Relaxed structures: Pb4SiC3

Hydrostatic pressure was applied to Pb4SiC3. The atoms and the lattice relaxed at each pressure.

Pb4SiC3 (P3m1), unstable to distortion according to a learned potential, relaxed in rev-vdW-DF2 (Quantum ESPRESSO):
{"group": "P3m1", "cell": {"a": 3.726, "c": 14.074}, "sites": [["C", "1a", 0, 0, 0.5872], ["C", "1b", "1/3", "2/3", 0.1991], ["C", "1c", "2/3", "1/3", 0.8047], ["Pb", "1a", 0, 0, 0.1083], ["Pb", "1a", 0, 0, 0.8716], ["Pb", "1b", "1/3", "2/3", 0.6618], ["Pb", "1c", "2/3", "1/3", 0.3047], ["Si", "1a", 0, 0, 0.4626]]}

Pb4SiC3 (P3m1), at 2 GPa, relaxed in rev-vdW-DF2 (Quantum ESPRESSO):
{"group": "P3m1", "cell": {"a": 3.679, "c": 13.844}, "sites": [["C", "1a", 0, 0, 0.588], ["C", "1b", "1/3", "2/3", 0.1984], ["C", "1c", "2/3", "1/3", 0.8011], ["Pb", "1a", 0, 0, 0.1069], ["Pb", "1a", 0, 0, 0.8734], ["Pb", "1b", "1/3", "2/3", 0.6637], ["Pb", "1c", "2/3", "1/3", 0.3069], ["Si", "1a", 0, 0, 0.4615]]}

Pb4SiC3 (P3m1), at 4 GPa, relaxed in rev-vdW-DF2 (Quantum ESPRESSO):
{"group": "P3m1", "cell": {"a": 3.642, "c": 13.693}, "sites": [["C", "1a", 0, 0, 0.5884], ["C", "1b", "1/3", "2/3", 0.1978], ["C", "1c", "2/3", "1/3", 0.7994], ["Pb", "1a", 0, 0, 0.1059], ["Pb", "1a", 0, 0, 0.8748], ["Pb", "1b", "1/3", "2/3", 0.6648], ["Pb", "1c", "2/3", "1/3", 0.3081], ["Si", "1a", 0, 0, 0.4607]]}

Pb4SiC3 (P3m1), at 6 GPa, relaxed in rev-vdW-DF2 (Quantum ESPRESSO):
{"group": "P3m1", "cell": {"a": 3.609, "c": 13.577}, "sites": [["C", "1a", 0, 0, 0.5887], ["C", "1b", "1/3", "2/3", 0.1976], ["C", "1c", "2/3", "1/3", 0.7982], ["Pb", "1a", 0, 0, 0.1051], ["Pb", "1a", 0, 0, 0.8759], ["Pb", "1b", "1/3", "2/3", 0.6656], ["Pb", "1c", "2/3", "1/3", 0.3089], ["Si", "1a", 0, 0, 0.4601]]}
